Relaxed structures: Fe3Si

A uniaxial stress strained Fe3Si along [001]. Positive strain is tensile. The atoms and the rest of the lattice relaxed, so that the only stress is the imposed one.

Fe3Si (Fm-3m), spin-polarized, relaxed in HSE06 (doubtful):
{"group": "Fm-3m", "cell": {"a": 5.755}, "sites": [["Fe", "4a", 0, 0, 0], ["Fe", "8c", 0.25, 0.25, 0.25], ["Si", "4b", 0, 0, 0.5]]}

Fe3Si (Fm-3m), -2.4% uniaxial strain along [001], spin-polarized, relaxed in PBEsol:
{"group": "I4/mmm", "cell": {"a": 3.945, "c": 5.396}, "sites": [["Fe", "2a", 0, 0, 0], ["Fe", "4d", 0, 0.5, 0.25], ["Si", "2b", 0, 0, 0.5]]}

Fe3Si (Fm-3m), -1.2% uniaxial strain along [001], spin-polarized, relaxed in PBEsol:
{"group": "I4/mmm", "cell": {"a": 3.927, "c": 5.462}, "sites": [["Fe", "2a", 0, 0, 0], ["Fe", "4d", 0, 0.5, 0.25], ["Si", "2b", 0, 0, 0.5]]}

Fe3Si (Fm-3m), -1.2% uniaxial strain along [001], spin-polarized, relaxed in HSE06 (doubtful):
{"group": "I4/mmm", "cell": {"a": 4.151, "c": 5.685}, "sites": [["Fe", "2a", 0, 0, 0], ["Fe", "4d", 0, 0.5, 0.25], ["Si", "2b", 0, 0, 0.5]]}

Fe3Si (Fm-3m), +1.2% uniaxial strain along [001], spin-polarized, relaxed in PBEsol:
{"group": "I4/mmm", "cell": {"a": 3.892, "c": 5.595}, "sites": [["Fe", "2a", 0, 0, 0], ["Fe", "4d", 0, 0.5, 0.25], ["Si", "2b", 0, 0, 0.5]]}

Fe3Si (Fm-3m), +1.2% uniaxial strain along [001], spin-polarized, relaxed in HSE06 (doubtful):
{"group": "I4/mmm", "cell": {"a": 3.998, "c": 5.823}, "sites": [["Fe", "2a", 0, 0, 0], ["Fe", "4d", 0, 0.5, 0.25], ["Si", "2b", 0, 0, 0.5]]}

Fe3Si (Fm-3m), +2.4% uniaxial strain along [001], spin-polarized, relaxed in PBEsol:
{"group": "I4/mmm", "cell": {"a": 3.875, "c": 5.661}, "sites": [["Fe", "2a", 0, 0, 0], ["Fe", "4d", 0, 0.5, 0.25], ["Si", "2b", 0, 0, 0.5]]}

Fe3Si (Fm-3m), +2.4% uniaxial strain along [001], spin-polarized, relaxed in HSE06 (doubtful):
{"group": "I4/mmm", "cell": {"a": 3.981, "c": 5.892}, "sites": [["Fe", "2a", 0, 0, 0], ["Fe", "4d", 0, 0.5, 0.25], ["Si", "2b", 0, 0, 0.5]]}

Fe3Si (Fm-3m), +2.4% uniaxial strain along [001], other dimensions held, spin-polarized, relaxed in PBEsol:
{"group": "I4/mmm", "cell": {"a": 3.909, "c": 5.661}, "sites": [["Fe", "2a", 0, 0, 0], ["Fe", "4d", 0, 0.5, 0.25], ["Si", "2b", 0, 0, 0.5]]}

Fe3Si (Fm-3m), +2.4% uniaxial strain along [001], other dimensions held, spin-polarized, relaxed in HSE06 (doubtful):
{"group": "I4/mmm", "cell": {"a": 4.069, "c": 5.892}, "sites": [["Fe", "2a", 0, 0, 0], ["Fe", "4d", 0, 0.5, 0.25], ["Si", "2b", 0, 0, 0.5]]}
